Relaxed structures: TiNbZn4

In TiNbZn4, one Zn atom in 16 was replaced by Cu, Ga or Ag. All runs used one cell of 24 atoms, in which the atoms and the lattice relaxed.

TiNbZn4 (F-43m), relaxed in HSE06:
{"group": "F-43m", "cell": {"a": 7.107}, "sites": [["Nb", "4d", 0.25, 0.25, 0.75], ["Ti", "4a", 0, 0, 0], ["Zn", "16e", 0.125, 0.125, 0.375]]}

Cu substituting for Zn in TiNbZn4 (F-43m), 1 in 16, spin-polarized, relaxed in r2SCAN (doubtful: the cells may be in different spin or electronic states, so their differences needn't come from the stated change):
{"group": "R3m", "cell": {"a": 9.997, "c": 12.22}, "sites": [["Cu", "3a", 0, 0, 0.625], ["Nb", "3a", 0, 0, 0.2529], ["Nb", "9b", 0.0064, 0.5032, 0.2493], ["Ti", "3a", 0, 0, 0.0007], ["Ti", "9b", 0.1671, 0.3342, 0.3332], ["Zn", "9b", 0.0021, 0.5011, 0.6246], ["Zn", "9b", 0.0829, 0.1657, 0.7908], ["Zn", "9b", 0.1662, 0.0831, 0.4599], ["Zn", "18c", 0.0847, 0.4173, 0.7913]]}

Cu substituting for Zn in TiNbZn4 (F-43m), 1 in 16, spin-polarized, relaxed in PBEsol:
{"group": "R3m", "cell": {"a": 9.921, "c": 12.111}, "sites": [["Cu", "3a", 0, 0, 0.6247], ["Nb", "3a", 0, 0, 0.2498], ["Nb", "9b", 0.0019, 0.501, 0.2498], ["Ti", "3a", 0, 0, 0.0007], ["Ti", "9b", 0.0005, 0.5003, 0.0001], ["Zn", "9b", 0.0006, 0.5003, 0.625], ["Zn", "9b", 0.0829, 0.1659, 0.7895], ["Zn", "9b", 0.1661, 0.0831, 0.4605], ["Zn", "18c", 0.0831, 0.4164, 0.7917]]}

Cu substituting for Zn in TiNbZn4 (F-43m), 1 in 16, spin-polarized, relaxed in HSE06 (doubtful: the cells may be in different spin or electronic states, so their differences needn't come from the stated change):
{"group": "R3m", "cell": {"a": 10.073, "c": 12.302}, "sites": [["Cu", "3a", 0, 0, 0.6252], ["Nb", "3a", 0, 0, 0.2538], ["Nb", "9b", 0.0066, 0.5033, 0.2486], ["Ti", "3a", 0, 0, 0.0005], ["Ti", "9b", 0.1671, 0.3343, 0.3335], ["Zn", "9b", 0.0022, 0.5011, 0.6244], ["Zn", "9b", 0.083, 0.1659, 0.7906], ["Zn", "9b", 0.1661, 0.083, 0.4604], ["Zn", "18c", 0.085, 0.4173, 0.7913]]}

Ga substituting for Zn in TiNbZn4 (F-43m), 1 in 16, relaxed in r2SCAN:
{"group": "R3m", "cell": {"a": 9.974, "c": 12.287}, "sites": [["Ga", "3a", 0, 0, 0.625], ["Nb", "3a", 0, 0, 0.2497], ["Nb", "9b", 0.0019, 0.5009, 0.2506], ["Ti", "3a", 0, 0, 0.9999], ["Ti", "9b", 0.1677, 0.3354, 0.333], ["Zn", "9b", 0.0835, 0.1669, 0.7943], ["Zn", "9b", 0.1667, 0.3335, 0.9583], ["Zn", "9b", 0.167, 0.0835, 0.4557], ["Zn", "18c", 0, 0.2499, 0.1249]]}

Ga substituting for Zn in TiNbZn4 (F-43m), 1 in 16, relaxed in PBEsol:
{"group": "R3m", "cell": {"a": 9.913, "c": 12.215}, "sites": [["Ga", "3a", 0, 0, 0.625], ["Nb", "3a", 0, 0, 0.2497], ["Nb", "9b", 0.0018, 0.5009, 0.2506], ["Ti", "3a", 0, 0, 0.9998], ["Ti", "9b", 0.1677, 0.3353, 0.333], ["Zn", "9b", 0.0835, 0.1669, 0.7943], ["Zn", "9b", 0.1667, 0.3334, 0.9583], ["Zn", "9b", 0.167, 0.0835, 0.4557], ["Zn", "18c", 0, 0.2499, 0.125]]}

Ga substituting for Zn in TiNbZn4 (F-43m), 1 in 16, relaxed in HSE06:
{"group": "R3m", "cell": {"a": 10.03, "c": 12.364}, "sites": [["Ga", "3a", 0, 0, 0.6249], ["Nb", "3a", 0, 0, 0.2493], ["Nb", "9b", 0.0026, 0.5013, 0.2509], ["Ti", "3a", 0, 0, 0.0001], ["Ti", "9b", 0.1682, 0.3365, 0.3327], ["Zn", "9b", 0.0834, 0.1668, 0.7945], ["Zn", "9b", 0.1668, 0.0834, 0.4556], ["Zn", "9b", 0.1669, 0.3337, 0.9583], ["Zn", "18c", 0.0833, 0.4166, 0.7916]]}

Ag substituting for Zn in TiNbZn4 (F-43m), 1 in 16, relaxed in r2SCAN:
{"group": "R3m", "cell": {"a": 10.026, "c": 12.306}, "sites": [["Ag", "3a", 0, 0, 0.6251], ["Nb", "3a", 0, 0, 0.2482], ["Nb", "9b", 0.1675, 0.335, 0.5831], ["Ti", "3a", 0, 0, 0.0013], ["Ti", "9b", 0.0049, 0.5024, 0.0003], ["Zn", "9b", 0.0003, 0.5001, 0.625], ["Zn", "9b", 0.0838, 0.1675, 0.7948], ["Zn", "9b", 0.1676, 0.0838, 0.4554], ["Zn", "18c", 0.0832, 0.4166, 0.7916]]}

Ag substituting for Zn in TiNbZn4 (F-43m), 1 in 16, relaxed in PBEsol:
{"group": "R3m", "cell": {"a": 9.96, "c": 12.232}, "sites": [["Ag", "3a", 0, 0, 0.625], ["Nb", "3a", 0, 0, 0.2482], ["Nb", "9b", 0.1674, 0.3348, 0.5832], ["Ti", "3a", 0, 0, 0.0016], ["Ti", "9b", 0.0041, 0.5021, 0.0002], ["Zn", "9b", 0.0003, 0.5001, 0.625], ["Zn", "9b", 0.0837, 0.1675, 0.7948], ["Zn", "9b", 0.1675, 0.0838, 0.4553], ["Zn", "18c", 0, 0.2501, 0.125]]}

Ag substituting for Zn in TiNbZn4 (F-43m), 1 in 16, relaxed in HSE06:
{"group": "R3m", "cell": {"a": 10.085, "c": 12.383}, "sites": [["Ag", "3a", 0, 0, 0.6252], ["Nb", "3a", 0, 0, 0.2486], ["Nb", "9b", 0.1674, 0.3349, 0.5829], ["Ti", "3a", 0, 0, 0.0009], ["Ti", "9b", 0.0066, 0.5033, 0.0003], ["Zn", "9b", 0.0005, 0.5002, 0.625], ["Zn", "9b", 0.0837, 0.1674, 0.7945], ["Zn", "9b", 0.1674, 0.0837, 0.4558], ["Zn", "18c", 0.0834, 0.4166, 0.7916]]}
